Monoclinic KAg7Mn2O6 from first principles

The starting structure is that of RbNa7Co2O6 (C2/m), with Co replaced by Mn, Na replaced by Ag, and Rb replaced by K.

VASP relaxed the atoms and the lattice in PBE+U, with PBE PAW potentials (O, K_sv, Mn_pv, Ag), a 520 eV cutoff, Gaussian smearing of 0.05 eV, U = 3.9 eV on Mn d and 7×7×2 k-points along the computed cell's own vectors. r2SCAN was run once at that geometry, with no U, from the same starting spins. The spins are collinear and spin–orbit coupling is left out, so no moment has an orbital part. An atom's moment is the part within a sphere round it, so the atoms' moments needn't add up to the cell's. In a test, such moments on V to Ni lay typically 0.2 to 0.4 μB from measured ordered moments. In a test, a search of spin orders like the one below ended with antiparallel spins for three in four known antiferromagnets, and with parallel ones for seven in eight ferromagnets.

Computing times, on virtual CPUs of a shared Intel Xeon server
Method | k-points | Work | Runs | Total CPU time
PBE+U (VASP) | 7×7×2 | 1 cell of 16 atoms, relaxed | 6 | 4 h
r2SCAN (VASP) | 7×7×2 | 1 cell of 16 atoms, fixed geometry | 1 | 92 min
A total includes any relaxation, mostly from another method's geometry, and further runs for band edges, spin states, other properties or references, whose cells and meshes can differ.

The atoms moved far, or the cell changed much in shape, as it relaxed. So its bonds may not be those of the starting structure. In a metal, r2SCAN tends to overstate moments. The PBE+U formation energy is against the pure elements, each relaxed by the same method but with no U on Mn. It includes the fitted corrections of Wang et al. (2021) that the Materials Project uses: −0.687 eV for each O and −1.668 eV for each Mn. In a test on known compounds, such values lay typically 0.05 eV per atom from measured enthalpies, and over 0.18 in one case of ten. It doesn't show whether the crystal is stable against other compounds.

The crystal is monoclinic, C2/m (No. 12), with a = 12.583 Å, b = 3.602 Å, c = 11.125 Å, β = 94.7°. These and the sites are of the conventional cell, and the computed one has 16 atoms.

Element | Site | Position | Spin moment in PBE+U (μB) | Spin moment in r2SCAN (μB)
O | 4i | 0.5150, 0, 0.2994 | −0.07 | −0.02
O | 4i | 0.3584, 0, 0.0915 | 0.00 | 0.04
O | 4i | 0.3304, 0, 0.4220 | −0.02 | 0.04
K | 2c | 0, 0, 1/2 | 0.00 | 0.00
Mn | 4i | 0.3676, 0, 0.2644 | 3.84 | 3.59
Ag | 4i | 0.0903, 0, 0.2059 | 0.00 | 0.01
Ag | 4i | 0.2861, 0, 0.6307 | −0.01 | 0.00
Ag | 4i | 0.7326, 0, 0.1115 | 0.01 | 0.01
Ag | 2b | 0, 1/2, 0 | 0.01 | 0.01

Property | Method and value
Net spin moment of the 16-atom cell | PBE+U gives 7.87 μB, r2SCAN gives 7.74 μB
Formation energy | PBE+U gives −0.754 eV/atom
Volume | PBE+U gives 15.70 Å³ per atom

In PBE+U the state given has parallel spins, and no gap or one of under 0.1 eV. Its spins started with sizes of 5 μB on Mn. The crystal was first relaxed from a start with parallel spins, and one other pattern of signs was then tried at that geometry. The first state is the one given. The other had antiparallel spins that cancel, and lay 8 meV per atom of Mn above it. So small a difference leaves the true order open. The relaxation kept the symmetry of the atoms and their starting spins. Any distortions of under 0.02 Å were then averaged out.